Crystal record: Hg3Zn5S6Te2 (P3m1)

Hg3Zn5S6Te2 was derived from Cd3Zn5S6Te2 (P3m1; itself made from ZnS by substitution) by replacing Cd by Hg.

r2SCAN: meta-GGA DFT (our DFT code), gave the structure
HSE06: hybrid DFT (VASP), at the r2SCAN geometry
PBEsol: plane-wave DFT (our DFT code), relaxed for itself

Computing times, on virtual CPUs of a shared Intel Xeon server
Method | k-points | One run
r2SCAN (our DFT code) | 7×7×1 | 1.8 min on 2 CPUs
PBEsol (our DFT code) | 7×7×1 | 1.9 min on 1 CPU
r2SCAN+rVV10+SOC (our DFT code) | 7×7×1 | 2.4 min on 4 CPUs
HSE06 (VASP) | 4×4×1 | not given
HISS+SOC (our DFT code) | 4×4×1 | 4.1 min on 16 CPUs
HSE06 (our DFT code) | 4×4×1 | 3.1 min on 2 CPUs
One run is the wall time to compute the 16-atom cell from scratch, at fixed geometry with those k-points, plus any analysis of its bands, orbitals and charges, which differs between methods. Semilocal runs correct the energies, forces and stresses of HSE06 (VASP), HISS+SOC (our DFT code) and HSE06 (our DFT code) for a coarse k-mesh, and a single run's time leaves them out.

Spin-orbit coupling is left out of the properties listed below, though the crystal holds Hg and Te. The formation energy's elemental references include the S8 molecule. The HSE06 k-mesh is coarse, which can put its gap about 0.1 eV off.

The crystal is trigonal (P3m1). Its primitive cell in POSCAR format:
Hg3Zn5S6Te2
1.0
-2.0383 3.5305 0
-2.0383 -3.5305 0
0 0 26.7919
S Zn Hg Te
6 5 3 2
Direct
0.3333 0.6667 0.6011
0.6667 0.3333 0.2209
0 0 0.3531
0.6667 0.3333 0.8245
0 0 0.7129
0.3333 0.6667 0.09
0.6667 0.3333 0.7377
0.3333 0.6667 0.0042
0.6667 0.3333 0.3776
0.3333 0.6667 0.5148
0 0 0.626
0.6667 0.3333 0.1265
0 0 0.8618
0 0 0.258
0 0 0.9656
0.6667 0.3333 0.4758

Band gap (eV): r2SCAN gives 0.12, HSE06 gives 0.62, PBEsol gives 0.00
Formation energy (eV/atom): r2SCAN gives −0.558, PBEsol gives −0.446
Volume per atom (Å³): r2SCAN gives 24.10, PBEsol gives 23.56
Bulk modulus (GPa): r2SCAN gives 61, PBEsol gives 61
Harmonic-mean electron mass (m_e): HSE06 gives 0.136
Harmonic-mean hole mass (m_e): HSE06 gives 0.31

The r2SCAN gap is so narrow that the bands may be crossed or inverted. The force field Stillinger-Weber disagrees on the bulk modulus, giving 89 GPa.

At 0 K, PBEsol finds no imaginary vibration at the zone centre.